Monoclinic CaMg2Y3Te3Se3 from first principles

This crystal was modelled from CaYTeSe (R3m) by replacing 66.7% of the Ca by Mg in an ordered pattern.

Method
The geometry is from r2SCAN (500 eV cutoff) under symmetry constraints. Values from PBEsol and the machine-learned potential MACE-MPA-0 follow a separate relaxation.

Computing times, on virtual CPUs of a shared Intel Xeon server
Method | k-points | One run
r2SCAN | 5×5×4 | 4 min on 2 CPUs
PBEsol | 5×5×4 | 2.2 min on 2 CPUs
r2SCAN+SOC | 5×5×4 | 6.8 min on 4 CPUs
MACE-MPA-0 | n/a | under 1 s on 1 CPU
One run is the wall time to compute the 12-atom cell from scratch, at fixed geometry with those k-points, plus any analysis of its bands, orbitals and charges, which differs between methods.

The density of states is a broadened average over interpolated bands, and can be 20% or more from the value at the Fermi level itself.

Properties
Formation energy (eV/atom): r2SCAN gives −1.578, PBEsol gives −1.403, MACE-MPA-0 gives −1.381
Volume per atom (Å³): r2SCAN gives 25.95, PBEsol gives 25.09, MACE-MPA-0 gives 26.23
Bulk modulus (GPa): PBEsol gives 59, MACE-MPA-0 gives 53
Density of states within 0.4 eV of E_F (states/eV per atom): r2SCAN gives 0.42, PBEsol gives 0.44
Shear modulus (GPa): PBEsol gives 33, MACE-MPA-0 gives 25

It has no band gap in r2SCAN, and the states at the Fermi level are mainly Y d.

Stability
At 0 K, r2SCAN finds no imaginary vibration at the zone centre. Its r2SCAN energy of mixing from CaYTeSe and MgYTeSe in the R3m structure is +6 meV/atom.

Structure
data_CaMg2Y3Te3Se3
_symmetry_space_group_name_H-M 'Cm'
_symmetry_Int_Tables_number 8
_cell_length_a 7.135
_cell_length_b 12.339
_cell_length_c 7.466
_cell_angle_alpha 90
_cell_angle_beta 108.62
_cell_angle_gamma 90
loop_
_atom_site_label
_atom_site_fract_x
_atom_site_fract_y
_atom_site_fract_z
Mg1 0.1671 0.1692 0.9965
Ca1 0.6646 0 0.0056
Se1 0.4163 0.3222 0.2158
Se2 0.3807 0 0.214
Y1 0.1597 0.3441 0.457
Y2 0.137 0 0.4568
Te1 0.9282 0 0.7495
Te2 0.4054 0.1718 0.729